Relaxed structures: ScCoNiGa

One point defect at a time was put into ScCoNiGa: Co-on-Sc antisite; Sc-on-Co antisite; Sc-on-Ga antisite. The perfect cell has 32 atoms. Its lattice was held, and the atoms relaxed.

ScCoNiGa (F-43m), spin-polarized, relaxed in r2SCAN+rVV10:
{"group": "F-43m", "cell": {"a": 5.972}, "sites": [["Co", "4d", 0.25, 0.25, 0.75], ["Ga", "4b", 0, 0, 0.5], ["Ni", "4c", 0.25, 0.25, 0.25], ["Sc", "4a", 0, 0, 0]]}

A neutral Co-on-Sc antisite in ScCoNiGa (F-43m), 32-atom cell, spin-polarized, relaxed in r2SCAN:
{"group": "F-43m", "cell": {"a": 11.988}, "sites": [["Co", "4a", 0, 0, 0], ["Co", "16e", 0.1162, 0.1162, 0.1162], ["Co", "16e", 0.125, 0.125, 0.625], ["Ga", "4c", 0.25, 0.25, 0.25], ["Ga", "4d", 0.25, 0.25, 0.75], ["Ga", "24f", 0, 0, 0.2518], ["Ni", "16e", 0.1193, 0.1193, 0.8807], ["Ni", "16e", 0.1244, 0.1244, 0.3756], ["Sc", "4b", 0, 0, 0.5], ["Sc", "24g", 0.0014, 0.25, 0.25]]}

A neutral Co-on-Sc antisite in ScCoNiGa (F-43m), 32-atom cell, spin-polarized, relaxed in PBEsol:
{"group": "F-43m", "cell": {"a": 11.852}, "sites": [["Co", "4a", 0, 0, 0], ["Co", "16e", 0.1157, 0.1157, 0.1157], ["Co", "16e", 0.1241, 0.1241, 0.6241], ["Ga", "4c", 0.25, 0.25, 0.25], ["Ga", "4d", 0.25, 0.25, 0.75], ["Ga", "24f", 0, 0, 0.2498], ["Ni", "16e", 0.1208, 0.1208, 0.8792], ["Ni", "16e", 0.1244, 0.1244, 0.3756], ["Sc", "4b", 0, 0, 0.5], ["Sc", "24g", 0, 0.25, 0.75]]}

A neutral Co-on-Sc antisite in ScCoNiGa (F-43m), 32-atom cell, spin-polarized, relaxed in r2SCAN+rVV10:
{"group": "F-43m", "cell": {"a": 11.945}, "sites": [["Co", "4a", 0, 0, 0], ["Co", "16e", 0.1164, 0.1164, 0.1164], ["Co", "16e", 0.125, 0.125, 0.625], ["Ga", "4c", 0.25, 0.25, 0.25], ["Ga", "4d", 0.25, 0.25, 0.75], ["Ga", "24f", 0, 0, 0.2518], ["Ni", "16e", 0.1193, 0.1193, 0.8807], ["Ni", "16e", 0.1244, 0.1244, 0.3756], ["Sc", "4b", 0, 0, 0.5], ["Sc", "24g", 0.0013, 0.25, 0.25]]}

A neutral Sc-on-Co antisite in ScCoNiGa (F-43m), 32-atom cell, spin-polarized, relaxed in r2SCAN:
{"group": "F-43m", "cell": {"a": 11.988}, "sites": [["Co", "4c", 0.25, 0.25, 0.25], ["Co", "24f", 0, 0, 0.249], ["Ga", "16e", 0.1189, 0.1189, 0.8811], ["Ga", "16e", 0.1268, 0.1268, 0.3732], ["Ni", "4a", 0, 0, 0], ["Ni", "4b", 0, 0, 0.5], ["Ni", "24g", 0.0033, 0.25, 0.75], ["Sc", "4d", 0.25, 0.25, 0.75], ["Sc", "16e", 0.1194, 0.1194, 0.6194], ["Sc", "16e", 0.1268, 0.1268, 0.1268]]}

A neutral Sc-on-Co antisite in ScCoNiGa (F-43m), 32-atom cell, spin-polarized, relaxed in PBEsol:
{"group": "F-43m", "cell": {"a": 11.852}, "sites": [["Co", "4c", 0.25, 0.25, 0.25], ["Co", "24f", 0, 0, 0.2496], ["Ga", "16e", 0.1188, 0.1188, 0.8812], ["Ga", "16e", 0.127, 0.127, 0.373], ["Ni", "4a", 0, 0, 0], ["Ni", "4b", 0, 0, 0.5], ["Ni", "24g", 0.0033, 0.25, 0.75], ["Sc", "4d", 0.25, 0.25, 0.75], ["Sc", "16e", 0.1187, 0.1187, 0.6187], ["Sc", "16e", 0.1265, 0.1265, 0.1265]]}

A neutral Sc-on-Co antisite in ScCoNiGa (F-43m), 32-atom cell, spin-polarized, relaxed in r2SCAN+rVV10:
{"group": "F-43m", "cell": {"a": 11.945}, "sites": [["Co", "4c", 0.25, 0.25, 0.25], ["Co", "24f", 0, 0, 0.2491], ["Ga", "16e", 0.1189, 0.1189, 0.8811], ["Ga", "16e", 0.1267, 0.1267, 0.3733], ["Ni", "4a", 0, 0, 0], ["Ni", "4b", 0, 0, 0.5], ["Ni", "24g", 0.0031, 0.25, 0.75], ["Sc", "4d", 0.25, 0.25, 0.75], ["Sc", "16e", 0.1195, 0.1195, 0.6195], ["Sc", "16e", 0.1268, 0.1268, 0.1268]]}

A neutral Sc-on-Ga antisite in ScCoNiGa (F-43m), 32-atom cell, spin-polarized, relaxed in r2SCAN:
{"group": "F-43m", "cell": {"a": 11.988}, "sites": [["Co", "16e", 0.1242, 0.1242, 0.1242], ["Co", "16e", 0.1242, 0.1242, 0.6242], ["Ga", "4c", 0.25, 0.25, 0.25], ["Ga", "24f", 0, 0, 0.2499], ["Ni", "16e", 0.1241, 0.1241, 0.8759], ["Ni", "16e", 0.1245, 0.1245, 0.3755], ["Sc", "4a", 0, 0, 0], ["Sc", "4b", 0, 0, 0.5], ["Sc", "4d", 0.25, 0.25, 0.75], ["Sc", "24g", 0.0045, 0.25, 0.25]]}

A neutral Sc-on-Ga antisite in ScCoNiGa (F-43m), 32-atom cell, spin-polarized, relaxed in PBEsol:
{"group": "F-43m", "cell": {"a": 11.852}, "sites": [["Co", "16e", 0.1246, 0.1246, 0.1246], ["Co", "16e", 0.1246, 0.1246, 0.6246], ["Ga", "4c", 0.25, 0.25, 0.25], ["Ga", "24f", 0, 0, 0.2498], ["Ni", "16e", 0.1235, 0.1235, 0.8765], ["Ni", "16e", 0.1244, 0.1244, 0.3756], ["Sc", "4a", 0, 0, 0], ["Sc", "4b", 0, 0, 0.5], ["Sc", "4d", 0.25, 0.25, 0.75], ["Sc", "24g", 0.0045, 0.25, 0.25]]}

A neutral Sc-on-Ga antisite in ScCoNiGa (F-43m), 32-atom cell, spin-polarized, relaxed in r2SCAN+rVV10:
{"group": "F-43m", "cell": {"a": 11.945}, "sites": [["Co", "16e", 0.1242, 0.1242, 0.1242], ["Co", "16e", 0.1242, 0.1242, 0.6242], ["Ga", "4c", 0.25, 0.25, 0.25], ["Ga", "24f", 0, 0, 0.2499], ["Ni", "16e", 0.1241, 0.1241, 0.8759], ["Ni", "16e", 0.1245, 0.1245, 0.3755], ["Sc", "4a", 0, 0, 0], ["Sc", "4b", 0, 0, 0.5], ["Sc", "4d", 0.25, 0.25, 0.75], ["Sc", "24g", 0.0045, 0.25, 0.25]]}
